Relaxed structures: SiSSe

In SiSSe, a fraction x of the Si atoms was replaced by Sn. Every composition used one cell of 12 atoms with 4 of these sites, and the atoms and the lattice relaxed.

SnSSe (P1), relaxed in PBEsol (VASP) (doubtful):
12
Lattice="-2.9364 2.8963 -5.2111 2.859 -2.8964 -5.1543 -5.7978 -5.7951 -0.0572" pbc="T T T"
Sn -2.959 -1.511 -9.092
S -4.431 -2.972 -7.847
Se -1.35 -0.07 -7.748
Sn -2.955 -4.36 -6.526
Sn -2.96 1.44 -6.486
Se -7.293 -2.711 -5.264
S -4.398 -5.799 -5.228
Se -1.479 -2.782 -5.19
S -4.375 -0.069 -5.223
Sn -5.813 -4.306 -3.951
S -4.341 -2.923 -2.617
Se -1.628 -0.02 -2.633
